Relaxed structures: Sn2Ge3Si3

A uniaxial stress strained Sn2Ge3Si3 along [100]. Positive strain is tensile. Indices refer to the conventional cell of the ordered crystal (Cm). The atoms and the rest of the lattice relaxed, so that the only stress is the imposed one.

Sn2Ge3Si3 (Cm), relaxed in PBE (GPAW):
{"group": "Cm", "cell": {"a": 13.751, "b": 4.152, "c": 7.203, "beta": 99.72}, "sites": [["Ge", "2a", 0.0576, 0.5, 0.1671], ["Ge", "2a", 0.366, 0.5, 0.6278], ["Ge", "2a", 0.3726, 0, 0.1184], ["Si", "2a", 0.133, 0.5, 0.8913], ["Si", "2a", 0.3085, 0.5, 0.9414], ["Si", "2a", 0.3207, 0, 0.4363], ["Sn", "2a", 0.0625, 0, 0.705], ["Sn", "2a", 0.1291, 0, 0.3628]]}

Sn2Ge3Si3 (Cm), relaxed in vdW-DF2 (SIESTA):
{"group": "Cm", "cell": {"a": 14.209, "b": 4.295, "c": 7.461, "beta": 99.69}, "sites": [["Ge", "2a", 0.0584, 0.5, 0.1665], ["Ge", "2a", 0.3662, 0.5, 0.6282], ["Ge", "2a", 0.3724, 0, 0.1179], ["Si", "2a", 0.1331, 0.5, 0.8914], ["Si", "2a", 0.3074, 0.5, 0.9411], ["Si", "2a", 0.3205, 0, 0.4362], ["Sn", "2a", 0.063, 0, 0.7055], ["Sn", "2a", 0.1289, 0, 0.3632]]}

Sn2Ge3Si3 (Cm), -0.5% uniaxial strain along [100], relaxed in PBE (GPAW):
{"group": "Cm", "cell": {"a": 13.682, "b": 4.155, "c": 7.21, "beta": 99.63}, "sites": [["Ge", "2a", 0.0578, 0.5, 0.1672], ["Ge", "2a", 0.3658, 0.5, 0.6276], ["Ge", "2a", 0.3724, 0, 0.1183], ["Si", "2a", 0.1329, 0.5, 0.8912], ["Si", "2a", 0.3087, 0.5, 0.9414], ["Si", "2a", 0.3209, 0, 0.4364], ["Sn", "2a", 0.0627, 0, 0.7052], ["Sn", "2a", 0.1288, 0, 0.3627]]}

Sn2Ge3Si3 (Cm), -0.5% uniaxial strain along [100], relaxed in vdW-DF2 (SIESTA):
{"group": "Cm", "cell": {"a": 14.138, "b": 4.297, "c": 7.467, "beta": 99.6}, "sites": [["Ge", "2a", 0.0586, 0.5, 0.1666], ["Ge", "2a", 0.3661, 0.5, 0.628], ["Ge", "2a", 0.3722, 0, 0.1179], ["Si", "2a", 0.133, 0.5, 0.8913], ["Si", "2a", 0.3076, 0.5, 0.941], ["Si", "2a", 0.3206, 0, 0.4363], ["Sn", "2a", 0.0632, 0, 0.7057], ["Sn", "2a", 0.1287, 0, 0.3631]]}

Sn2Ge3Si3 (Cm), +0.5% uniaxial strain along [100], relaxed in PBE (GPAW):
{"group": "Cm", "cell": {"a": 13.819, "b": 4.15, "c": 7.196, "beta": 99.81}, "sites": [["Ge", "2a", 0.1272, 0.5, 0.8815], ["Ge", "2a", 0.1338, 0, 0.3721], ["Ge", "2a", 0.4425, 0, 0.833], ["Si", "2a", 0.1795, 0.5, 0.5638], ["Si", "2a", 0.1917, 0, 0.0586], ["Si", "2a", 0.3669, 0, 0.1087], ["Sn", "2a", 0.3707, 0.5, 0.6371], ["Sn", "2a", 0.4377, 0.5, 0.2952]]}

Sn2Ge3Si3 (Cm), +0.5% uniaxial strain along [100], relaxed in vdW-DF2 (SIESTA):
{"group": "Cm", "cell": {"a": 14.28, "b": 4.293, "c": 7.455, "beta": 99.77}, "sites": [["Ge", "2a", 0.1275, 0.5, 0.882], ["Ge", "2a", 0.1337, 0, 0.3717], ["Ge", "2a", 0.4417, 0, 0.8337], ["Si", "2a", 0.1796, 0.5, 0.5639], ["Si", "2a", 0.1927, 0, 0.059], ["Si", "2a", 0.3667, 0, 0.1085], ["Sn", "2a", 0.3708, 0.5, 0.6366], ["Sn", "2a", 0.4372, 0.5, 0.2947]]}

Sn2Ge3Si3 (Cm), +1% uniaxial strain along [100], relaxed in PBE (GPAW):
{"group": "Cm", "cell": {"a": 13.888, "b": 4.148, "c": 7.189, "beta": 99.91}, "sites": [["Ge", "2a", 0.1271, 0.5, 0.8814], ["Ge", "2a", 0.1337, 0, 0.3719], ["Ge", "2a", 0.4426, 0, 0.8332], ["Si", "2a", 0.1797, 0.5, 0.5639], ["Si", "2a", 0.1919, 0, 0.0587], ["Si", "2a", 0.3668, 0, 0.1086], ["Sn", "2a", 0.3704, 0.5, 0.637], ["Sn", "2a", 0.4379, 0.5, 0.2954]]}

Sn2Ge3Si3 (Cm), +1% uniaxial strain along [100], relaxed in vdW-DF2 (SIESTA):
{"group": "Cm", "cell": {"a": 14.351, "b": 4.291, "c": 7.45, "beta": 99.85}, "sites": [["Ge", "2a", 0.1274, 0.5, 0.882], ["Ge", "2a", 0.1336, 0, 0.3716], ["Ge", "2a", 0.4419, 0, 0.8338], ["Si", "2a", 0.1798, 0.5, 0.564], ["Si", "2a", 0.1929, 0, 0.0591], ["Si", "2a", 0.3666, 0, 0.1083], ["Sn", "2a", 0.3706, 0.5, 0.6364], ["Sn", "2a", 0.4374, 0.5, 0.2948]]}

Sn2Ge3Si3 (Cm), +1% uniaxial strain along [100], other dimensions held, relaxed in PBE (GPAW):
{"group": "Cm", "cell": {"a": 13.888, "b": 4.152, "c": 7.205, "beta": 99.81}, "sites": [["Ge", "2a", 0.1271, 0.5, 0.8815], ["Ge", "2a", 0.1337, 0, 0.3719], ["Ge", "2a", 0.4425, 0, 0.8331], ["Si", "2a", 0.1797, 0.5, 0.5639], ["Si", "2a", 0.1919, 0, 0.0587], ["Si", "2a", 0.3668, 0, 0.1086], ["Sn", "2a", 0.3705, 0.5, 0.637], ["Sn", "2a", 0.4378, 0.5, 0.2953]]}

Sn2Ge3Si3 (Cm), +1% uniaxial strain along [100], other dimensions held, relaxed in vdW-DF2 (SIESTA):
{"group": "Cm", "cell": {"a": 14.351, "b": 4.295, "c": 7.463, "beta": 99.78}, "sites": [["Ge", "2a", 0.1274, 0.5, 0.8821], ["Ge", "2a", 0.1336, 0, 0.3717], ["Ge", "2a", 0.4418, 0, 0.8337], ["Si", "2a", 0.1798, 0.5, 0.564], ["Si", "2a", 0.1929, 0, 0.0592], ["Si", "2a", 0.3666, 0, 0.1083], ["Sn", "2a", 0.3706, 0.5, 0.6364], ["Sn", "2a", 0.4373, 0.5, 0.2947]]}
